Relaxed structures: TaWMo2Se8

One point defect at a time was put into TaWMo2Se8: Mo vacancy; W-on-Mo antisite; H interstitial. The perfect cell has 36 atoms. Its lattice was held, and the atoms relaxed.

A neutral Mo vacancy in TaWMo2Se8 (P-6m2), 36-atom cell, relaxed in PBE+D3(BJ) (VASP):
{"group": "P31m", "cell": {"a": 5.746, "c": 25.402}, "sites": [["Mo", "1a", 0, 0, 0.75], ["Mo", "2b", "1/3", "2/3", 0.2494], ["Mo", "2b", "1/3", "2/3", 0.75], ["Se", "1a", 0, 0, 0.0689], ["Se", "1a", 0, 0, 0.4333], ["Se", "1a", 0, 0, 0.5648], ["Se", "1a", 0, 0, 0.9337], ["Se", "2b", "1/3", "2/3", 0.0693], ["Se", "2b", "1/3", "2/3", 0.433], ["Se", "2b", "1/3", "2/3", 0.5649], ["Se", "2b", "1/3", "2/3", 0.9334], ["Se", "3c", 0, 0.3333, 0.6846], ["Se", "3c", 0, 0.3333, 0.8155], ["Se", "3c", 0, 0.3346, 0.3141], ["Se", "3c", 0, 0.3357, 0.1849], ["Ta", "3c", 0, 0.3341, 0.0015], ["W", "3c", 0, 0.334, 0.499]]}

A neutral W-on-Mo antisite in TaWMo2Se8 (P-6m2), 36-atom cell, relaxed in PBE+D3(BJ) (VASP):
{"group": "P31m", "cell": {"a": 5.746, "c": 25.402}, "sites": [["Mo", "1a", 0, 0, 0.7497], ["Mo", "2b", "1/3", "2/3", 0.2503], ["Mo", "2b", "1/3", "2/3", 0.7497], ["Se", "1a", 0, 0, 0.0676], ["Se", "1a", 0, 0, 0.4343], ["Se", "1a", 0, 0, 0.566], ["Se", "1a", 0, 0, 0.9322], ["Se", "2b", "1/3", "2/3", 0.0676], ["Se", "2b", "1/3", "2/3", 0.4343], ["Se", "2b", "1/3", "2/3", 0.566], ["Se", "2b", "1/3", "2/3", 0.9322], ["Se", "3c", 0, 0.3333, 0.6843], ["Se", "3c", 0, 0.3333, 0.8151], ["Se", "3c", 0, 0.3334, 0.3158], ["Se", "3c", 0, 0.3334, 0.1848], ["Ta", "3c", 0, 0.3333, 0.9999], ["W", "1a", 0, 0, 0.2503], ["W", "3c", 0, 0.3333, 0.5001]]}

A neutral H interstitial in TaWMo2Se8 (P-6m2), 36-atom cell, relaxed in PBE+D3(BJ) (VASP):
{"group": "P31m", "cell": {"a": 5.746, "c": 25.402}, "sites": [["H", "1a", 0, 0, 0.7523], ["Mo", "3c", 0, 0.3332, 0.7514], ["Mo", "3c", 0, 0.3333, 0.2493], ["Se", "3c", 0, 0.3332, 0.5659], ["Se", "3c", 0, 0.3333, 0.4341], ["Se", "3c", 0, 0.3333, 0.9311], ["Se", "3c", 0, 0.3334, 0.0665], ["Se", "3c", 0, 0.661, 0.8186], ["Se", "3c", 0, 0.6615, 0.6848], ["Se", "3c", 0, 0.6667, 0.3146], ["Se", "3c", 0, 0.6667, 0.1837], ["Ta", "3c", 0, 0.6669, 0.9989], ["W", "3c", 0, 0.6666, 0.5001]]}
